Relaxed structures: KNbO3

In KNbO3, a fraction x of the K atoms was replaced by Cs. Every composition used one cell of 10 atoms with 2 of these sites, and the atoms and the lattice relaxed.

KNbO3 (R3m), relaxed in ωB97X (VASP):
{"group": "R3m", "cell": {"a": 5.701, "c": 7.043}, "sites": [["K", "3a", 0, 0, 0.9693], ["Nb", "3a", 0, 0, 0.4847], ["O", "9b", 0.1695, 0.339, 0.2799]]}

CsKNb2O6 (R3m), unstable to distortion according to a learned potential, relaxed in PBEsol (our DFT code):
{"group": "R3m", "cell": {"a": 5.787, "c": 14.244}, "sites": [["Cs", "3a", 0, 0, 0.0178], ["K", "3a", 0, 0, 0.515], ["Nb", "3a", 0, 0, 0.2583], ["Nb", "3a", 0, 0, 0.7585], ["O", "9b", 0.1702, 0.3404, 0.36], ["O", "9b", 0.171, 0.3421, 0.8589]]}

CsKNb2O6 (R3m), unstable to distortion according to a learned potential, relaxed in optPBE-vdW (VASP):
{"group": "R3m", "cell": {"a": 5.888, "c": 14.528}, "sites": [["Cs", "3a", 0, 0, 0.0172], ["K", "3a", 0, 0, 0.5145], ["Nb", "3a", 0, 0, 0.2566], ["Nb", "3a", 0, 0, 0.7568], ["O", "9b", 0.1716, 0.3433, 0.3608], ["O", "9b", 0.1726, 0.3452, 0.8596]]}

CsKNb2O6 (R3m), unstable to distortion according to a learned potential, relaxed in r2SCAN+D3(BJ)-ATM (our DFT code):
{"group": "R3m", "cell": {"a": 5.813, "c": 14.327}, "sites": [["Cs", "3a", 0, 0, 0.0176], ["K", "3a", 0, 0, 0.5148], ["Nb", "3a", 0, 0, 0.2573], ["Nb", "3a", 0, 0, 0.7575], ["O", "9b", 0.171, 0.3419, 0.3604], ["O", "9b", 0.1719, 0.3438, 0.8593]]}

CsKNb2O6 (R3m), unstable to distortion according to a learned potential, relaxed in ωB97X (VASP):
{"group": "R3m", "cell": {"a": 5.878, "c": 14.562}, "sites": [["Cs", "3a", 0, 0, 0.9837], ["K", "3a", 0, 0, 0.4874], ["Nb", "3a", 0, 0, 0.2454], ["Nb", "3a", 0, 0, 0.7458], ["O", "9b", 0.0141, 0.5071, 0.9712], ["O", "9b", 0.0163, 0.5081, 0.4727]]}

CsKNb2O6 (R3m), unstable to distortion according to a learned potential, relaxed in HSE06 (VASP):
{"group": "R3m", "cell": {"a": 5.825, "c": 14.38}, "sites": [["Cs", "3a", 0, 0, 0.0171], ["K", "3a", 0, 0, 0.5142], ["Nb", "3a", 0, 0, 0.2561], ["Nb", "3a", 0, 0, 0.7564], ["O", "9b", 0.1724, 0.3448, 0.361], ["O", "9b", 0.1733, 0.3465, 0.8598]]}

CsNbO3 (R3m), relaxed in optPBE-vdW (VASP):
{"group": "R3m", "cell": {"a": 6.057, "c": 7.486}, "sites": [["Cs", "3a", 0, 0, 0.9686], ["Nb", "3a", 0, 0, 0.4932], ["O", "9b", 0.1767, 0.3534, 0.2773]]}
